Relaxed structures: GeSi5

In GeSi5, one Ge atom in 4 was replaced by C or P. All runs used one cell of 24 atoms, in which the atoms and the lattice relaxed.

GeSi5 (P-1), relaxed in PBEsol (GPAW):
{"group": "P-1", "cell": {"a": 3.876, "b": 6.715, "c": 10.236, "alpha": 109.14, "beta": 100.91, "gamma": 90.0}, "sites": [["Ge", "2i", 0.1875, 0.188, 0.3753], ["Si", "2i", 0.0205, 0.6869, 0.0411], ["Si", "2i", 0.1446, 0.8081, 0.2894], ["Si", "2i", 0.3147, 0.3149, 0.6293], ["Si", "2i", 0.3559, 0.6857, 0.7115], ["Si", "2i", 0.4799, 0.813, 0.9598]]}

C substituting for Ge in GeSi5 (P-1), 1 in 4, relaxed in PBEsol (GPAW):
24
Lattice="-2.1903 -3.7956 6.2133 -2.1959 3.8145 6.2229 -9.8499 1.9098 0.0097" pbc="T T T"
Si -3.259 -0.068 1.249
Ge -6.58 1.909 1.186
Si -0.959 -0.02 2.006
Si -4.327 1.883 1.954
Si -4.419 -1.896 4.166
Si -7.704 0.026 4.252
Si -4.357 1.914 4.267
Si -10.885 1.916 4.366
Si -2.229 -1.894 4.989
Ge -5.487 -0.002 5.057
Si -2.184 1.907 5.059
Ge -5.478 3.816 5.094
Si -8.749 1.915 5.34
Si -12.039 0.083 7.351
Si -5.573 0.068 7.415
C -8.755 1.929 7.387
Si -11.958 3.773 7.397
Si -9.753 0.274 8.069
Si -6.888 1.918 8.056
Si -9.725 3.569 8.091
Si -3.353 0.047 8.157
Si -9.897 0.018 10.476
Si -13.14 1.929 10.496
Si -10.947 1.928 11.257

P substituting for Ge in GeSi5 (P-1), 1 in 4, relaxed in PBEsol (GPAW):
24
Lattice="-2.215 -3.8833 6.3181 -2.2266 3.848 6.2924 -9.9704 1.9479 0.0027" pbc="T T T"
Si -3.309 -0.006 1.219
Si -1.062 -0.017 1.996
Si -4.384 1.926 1.99
Si -4.42 -1.939 4.313
Si -7.78 -0.016 4.338
Si -4.398 1.926 4.319
Si -11.083 1.934 4.358
Si -2.214 -1.948 5.112
Ge -5.533 -0.003 5.127
Si -8.862 1.935 5.113
Si -2.206 1.922 5.12
Ge -5.535 3.857 5.12
Ge -8.842 -1.947 7.489
Si -12.225 0.013 7.476
Si -5.567 -0.014 7.514
P -8.881 1.914 7.484
Si -12.195 3.836 7.474
Si -10.01 0.004 8.29
Si -3.349 -0.009 8.286
Si -6.676 1.92 8.265
Si -9.993 3.834 8.28
Si -10.002 -0.003 10.644
Si -13.314 1.916 10.638
Si -11.104 1.917 11.394
